Relaxed structures: InAl3N4

In InAl3N4, one N atom in 16 (site 1 of 4) was replaced by C, Si or P. All runs used one cell of 32 atoms, in which the atoms and the lattice relaxed.

InAl3N4 (P21), relaxed in HSE06:
{"group": "P2_1", "cell": {"a": 5.556, "b": 5.133, "c": 6.43, "beta": 90.1}, "sites": [["Al", "2a", 0.0856, 0.9991, 0.6199], ["Al", "2a", 0.4128, 0.504, 0.6173], ["Al", "2a", 0.4255, 0.4998, 0.1311], ["In", "2a", 0.0899, 0.0027, 0.1334], ["N", "2a", 0.0969, 0.5835, 0.1465], ["N", "2a", 0.0976, 0.6329, 0.5997], ["N", "2a", 0.4103, 0.1274, 0.6232], ["N", "2a", 0.4566, 0.1305, 0.1269]]}

InAl3N4 (P21), relaxed in PBEsol:
{"group": "P2_1", "cell": {"a": 5.566, "b": 5.149, "c": 6.44, "beta": 90.11}, "sites": [["Al", "2a", 0.0863, 0.9993, 0.6198], ["Al", "2a", 0.4133, 0.5033, 0.6173], ["Al", "2a", 0.4258, 0.4998, 0.1311], ["In", "2a", 0.0897, 0.0026, 0.1334], ["N", "2a", 0.0971, 0.5838, 0.1467], ["N", "2a", 0.098, 0.6332, 0.5995], ["N", "2a", 0.4107, 0.1273, 0.6231], ["N", "2a", 0.4568, 0.1307, 0.127]]}

InAl3N4 (P21), relaxed in r2SCAN:
{"group": "P2_1", "cell": {"a": 5.564, "b": 5.142, "c": 6.439, "beta": 90.11}, "sites": [["Al", "2a", 0.0742, 0.9997, 0.8688], ["Al", "2a", 0.0872, 0.0037, 0.3827], ["Al", "2a", 0.4142, 0.499, 0.3803], ["In", "2a", 0.4102, 0.5032, 0.8666], ["N", "2a", 0.0423, 0.6309, 0.8731], ["N", "2a", 0.0898, 0.6275, 0.3769], ["N", "2a", 0.4019, 0.1333, 0.401], ["N", "2a", 0.4025, 0.0827, 0.8527]]}

C substituting for N (site 1 of 4) in InAl3N4 (P21), 1 in 16, spin-polarized, relaxed in HSE06:
32
Lattice="-5.6164 5.1513 0.0151 5.5844 5.1165 0.0357 0.0041 -5.1658 -6.4785" pbc="T T T"
N -2.572 -0.687 -5.622
N 3.033 -0.696 -5.642
In -0.537 -0.035 -5.617
Al 3.204 2.537 -5.599
Al -2.402 2.565 -5.605
N -0.555 -3.025 -5.524
N -0.565 2.123 -5.504
In -0.546 5.086 -5.532
Al 0.47 -2.592 -4.023
Al 2.247 -0.06 -4.023
Al -3.282 -0.047 -3.987
N -3.324 1.892 -4.033
N 2.278 1.886 -4.023
Al 0.471 2.545 -3.998
N 0.5 -0.713 -3.897
N 0.554 4.423 -3.841
N -0.535 1.851 -2.584
Al -0.475 -0.029 -2.452
Al -2.293 2.468 -2.517
N -0.572 6.998 -2.54
Al 3.272 2.499 -2.449
C -2.326 4.541 -2.382
N 3.294 4.452 -2.404
Al -0.416 5.108 -2.397
N -5.103 4.727 -0.899
N 0.576 4.704 -0.891
N 2.522 1.928 -0.785
In 0.477 2.552 -0.849
Al 2.393 5.118 -0.822
Al -3.276 5.192 -0.77
N 2.547 7.04 -0.804
In 0.493 7.694 -0.826

C substituting for N (site 1 of 4) in InAl3N4 (P21), 1 in 16, spin-polarized, relaxed in PBEsol:
32
Lattice="-5.6244 5.1534 0.0112 5.6001 5.1272 0.0272 0.0028 -5.1643 -6.4888" pbc="T T T"
N 3.04 -0.691 -5.663
N -2.576 -0.683 -5.631
In -0.532 -0.034 -5.636
Al 3.214 2.548 -5.614
Al -2.404 2.568 -5.62
In -0.541 5.097 -5.553
N -0.555 -3.022 -5.533
N -0.564 2.129 -5.517
Al 0.478 -2.586 -4.031
Al 2.269 -0.052 -4.031
Al -3.283 -0.041 -3.993
N -3.325 1.903 -4.04
N 2.288 1.9 -4.035
Al 0.476 2.553 -4.009
N 0.508 -0.702 -3.907
N 0.566 4.435 -3.859
N -0.543 1.862 -2.591
N -0.564 7.02 -2.557
Al -0.481 -0.027 -2.46
Al -2.306 2.497 -2.509
Al 3.279 2.506 -2.459
N 3.304 4.461 -2.418
C -2.323 4.555 -2.4
Al -0.427 5.117 -2.42
In 0.481 2.553 -0.853
N -5.114 4.729 -0.906
N 0.58 4.712 -0.908
N 2.532 1.923 -0.793
Al 2.403 5.121 -0.835
Al -3.274 5.173 -0.785
N 2.554 7.046 -0.807
In 0.496 7.701 -0.832

C substituting for N (site 1 of 4) in InAl3N4 (P21), 1 in 16, spin-polarized, relaxed in r2SCAN:
32
Lattice="-5.624 5.1557 0.0135 5.5948 5.1241 0.0334 0.0031 -5.1693 -6.4879" pbc="T T T"
N 3.032 -0.696 -5.655
N -2.582 -0.688 -5.629
In -0.536 -0.038 -5.628
Al 3.208 2.543 -5.608
Al -2.407 2.569 -5.615
N -0.559 -3.022 -5.528
N -0.569 2.132 -5.508
In -0.544 5.09 -5.544
Al 0.471 -2.592 -4.028
Al 2.255 -0.057 -4.029
Al -3.287 -0.045 -3.993
N -3.329 1.897 -4.038
N 2.282 1.891 -4.03
Al 0.473 2.55 -4.004
N 0.505 -0.713 -3.899
N 0.561 4.428 -3.845
N -0.541 1.854 -2.593
N -0.573 7.007 -2.553
Al -0.477 -0.027 -2.458
Al -2.298 2.479 -2.517
Al 3.278 2.505 -2.454
C -2.326 4.549 -2.391
N 3.301 4.459 -2.411
Al -0.42 5.114 -2.407
In 0.479 2.551 -0.851
N -5.108 4.736 -0.908
N 0.582 4.715 -0.902
N 2.534 1.926 -0.788
Al 2.4 5.125 -0.827
Al -3.276 5.19 -0.776
N 2.558 7.046 -0.806
In 0.494 7.699 -0.829

Si substituting for N (site 1 of 4) in InAl3N4 (P21), 1 in 16, spin-polarized, relaxed in HSE06:
32
Lattice="-5.5976 5.2709 -0.0226 5.6123 5.2867 0.0252 -0.0348 -5.2806 -6.5321" pbc="T T T"
N 3.034 -0.711 -5.76
N -2.583 -0.716 -5.654
In -0.58 0.039 -5.726
Al -2.412 2.669 -5.657
Al 3.207 2.666 -5.693
N -0.578 -3.08 -5.57
N -0.574 2.209 -5.581
In -0.574 5.307 -5.58
Al 2.177 0.132 -4.301
Al 0.491 -2.591 -4.087
N -3.354 1.816 -4.143
N 2.25 2.056 -4.125
N 0.495 -0.687 -4.021
Al -3.295 -0.115 -4.04
Al 0.419 2.662 -4.042
N 0.54 4.567 -3.897
N -0.503 1.813 -2.629
N -0.453 7.344 -2.58
Al -0.426 -0.064 -2.493
Al -2.345 2.214 -2.526
Al 3.289 2.576 -2.479
Si -2.34 4.522 -2.487
N 3.327 4.588 -2.456
Al -0.203 5.492 -2.446
In 0.415 2.674 -0.899
N 0.605 4.83 -0.926
N -5.092 4.856 -0.9
N 2.495 2.047 -0.767
Al 2.428 5.202 -0.849
N 2.558 7.093 -0.762
In 0.59 7.993 -0.81
Al -3.328 5.451 -0.586

Si substituting for N (site 1 of 4) in InAl3N4 (P21), 1 in 16, spin-polarized, relaxed in PBEsol:
32
Lattice="-5.607 5.2863 -0.0211 5.622 5.3025 0.0234 -0.0331 -5.2959 -6.5385" pbc="T T T"
N 3.041 -0.717 -5.761
N -2.587 -0.72 -5.662
In -0.58 0.041 -5.738
Al -2.414 2.676 -5.66
Al 3.213 2.675 -5.702
N -0.577 -3.088 -5.574
N -0.573 2.214 -5.587
In -0.575 5.326 -5.58
Al 2.182 0.138 -4.304
Al 0.501 -2.596 -4.092
N -3.356 1.82 -4.149
N 2.258 2.065 -4.128
N 0.499 -0.689 -4.026
Al -3.295 -0.114 -4.042
Al 0.424 2.67 -4.046
N 0.547 4.577 -3.902
N -0.505 1.815 -2.634
N -0.452 7.371 -2.584
Al -0.431 -0.068 -2.496
Al -2.351 2.223 -2.527
Al 3.294 2.582 -2.484
Si -2.34 4.536 -2.483
N 3.334 4.597 -2.46
Al -0.209 5.509 -2.452
In 0.411 2.684 -0.901
N 0.609 4.841 -0.928
N -5.109 4.871 -0.896
Al 2.438 5.213 -0.852
N 2.498 2.057 -0.771
N 2.564 7.11 -0.762
In 0.594 8.019 -0.811
Al -3.342 5.47 -0.585

Si substituting for N (site 1 of 4) in InAl3N4 (P21), 1 in 16, spin-polarized, relaxed in r2SCAN:
32
Lattice="-5.6049 5.2773 -0.0203 5.6246 5.2985 0.0233 -0.0349 -5.2899 -6.5426" pbc="T T T"
N 3.034 -0.716 -5.771
N -2.593 -0.721 -5.66
In -0.579 0.036 -5.738
Al -2.414 2.67 -5.667
Al 3.214 2.67 -5.7
N -0.581 -3.08 -5.574
N -0.574 2.218 -5.584
In -0.572 5.312 -5.587
Al 2.184 0.128 -4.308
Al 0.493 -2.594 -4.093
N -3.356 1.82 -4.147
N 2.258 2.055 -4.131
N 0.5 -0.689 -4.022
Al -3.298 -0.112 -4.044
Al 0.427 2.666 -4.047
N 0.553 4.572 -3.9
N -0.508 1.817 -2.639
N -0.45 7.356 -2.588
Al -0.43 -0.061 -2.498
Al -2.35 2.226 -2.527
Al 3.299 2.584 -2.484
Si -2.335 4.533 -2.486
N 3.336 4.595 -2.461
Al -0.205 5.5 -2.454
In 0.417 2.677 -0.901
N 0.613 4.843 -0.933
N -5.101 4.869 -0.903
Al 2.437 5.214 -0.853
N 2.506 2.046 -0.77
N 2.573 7.105 -0.763
In 0.595 8.006 -0.811
Al -3.333 5.453 -0.587

P substituting for N (site 1 of 4) in InAl3N4 (P21), 1 in 16, relaxed in HSE06:
32
Lattice="-5.6382 5.2324 -0.0004 5.6409 5.2354 0.0092 -0.0069 -5.2394 -6.4954" pbc="T T T"
N 3.061 -0.701 -5.693
In -0.564 0.023 -5.692
Al 3.244 2.632 -5.66
N -2.578 -0.699 -5.642
Al -2.409 2.638 -5.62
N -0.565 -3.055 -5.54
N -0.566 2.188 -5.545
In -0.569 5.244 -5.549
Al 2.187 0.09 -4.215
Al 0.497 -2.582 -4.055
N -3.349 1.853 -4.083
N 2.286 2.006 -4.092
N 0.497 -0.686 -3.979
Al -3.287 -0.088 -4.018
Al 0.454 2.633 -4.023
N 0.599 4.527 -3.903
N -0.507 1.822 -2.611
N -0.477 7.238 -2.569
Al -0.446 -0.055 -2.472
Al -2.327 2.274 -2.498
Al 3.32 2.558 -2.471
Al -0.219 5.368 -2.458
P -2.307 4.542 -2.432
N 3.349 4.548 -2.443
In 0.443 2.641 -0.882
N -5.163 4.811 -0.87
N 0.619 4.793 -0.917
N 2.516 2.004 -0.78
Al 2.438 5.175 -0.84
N 2.574 7.072 -0.784
In 0.569 7.896 -0.816
Al -3.39 5.365 -0.636

P substituting for N (site 1 of 4) in InAl3N4 (P21), 1 in 16, relaxed in PBEsol:
32
Lattice="-5.6471 5.247 -0.001 5.6496 5.2498 0.0097 -0.0075 -5.2538 -6.5052" pbc="T T T"
N -2.581 -0.702 -5.651
N 3.066 -0.705 -5.7
In -0.564 0.024 -5.702
Al 3.247 2.64 -5.67
N -0.567 2.193 -5.553
Al -2.414 2.645 -5.628
In -0.57 5.26 -5.555
N -0.567 -3.064 -5.546
Al 2.191 0.095 -4.222
Al 0.503 -2.589 -4.061
N -3.353 1.857 -4.091
N 2.291 2.015 -4.097
N 0.499 -0.69 -3.986
Al -3.29 -0.086 -4.023
Al 0.457 2.641 -4.028
N 0.601 4.537 -3.908
N -0.508 1.824 -2.617
N -0.479 7.26 -2.574
Al -0.45 -0.059 -2.476
Al -2.333 2.283 -2.502
Al 3.322 2.565 -2.475
Al -0.224 5.385 -2.461
P -2.314 4.554 -2.436
N 3.353 4.558 -2.448
In 0.44 2.649 -0.883
N -5.173 4.823 -0.872
N 0.621 4.803 -0.918
N 2.52 2.013 -0.782
Al 2.445 5.187 -0.842
N 2.578 7.09 -0.784
In 0.57 7.919 -0.817
Al -3.396 5.383 -0.636

P substituting for N (site 1 of 4) in InAl3N4 (P21), 1 in 16, relaxed in r2SCAN:
32
Lattice="-5.6469 5.2415 -0.0003 5.6501 5.2451 0.0096 -0.0074 -5.2491 -6.5056" pbc="T T T"
N 3.06 -0.705 -5.702
In -0.564 0.02 -5.701
Al 3.247 2.636 -5.667
N -2.588 -0.702 -5.649
Al -2.415 2.642 -5.63
In -0.569 5.25 -5.557
N -0.569 -3.057 -5.543
N -0.57 2.197 -5.549
Al 2.191 0.088 -4.22
Al 0.498 -2.587 -4.06
N -3.353 1.858 -4.088
N 2.289 2.007 -4.098
N 0.5 -0.69 -3.981
Al -3.293 -0.085 -4.023
Al 0.457 2.637 -4.028
N 0.604 4.532 -3.903
N -0.51 1.824 -2.62
N -0.48 7.248 -2.577
Al -0.449 -0.054 -2.477
Al -2.33 2.284 -2.502
Al 3.326 2.565 -2.474
Al -0.222 5.376 -2.462
P -2.31 4.551 -2.435
N 3.354 4.554 -2.447
In 0.443 2.643 -0.883
N -5.169 4.824 -0.877
N 0.624 4.806 -0.923
N 2.526 2.005 -0.782
Al 2.445 5.187 -0.841
N 2.586 7.084 -0.785
In 0.57 7.908 -0.817
Al -3.393 5.374 -0.638
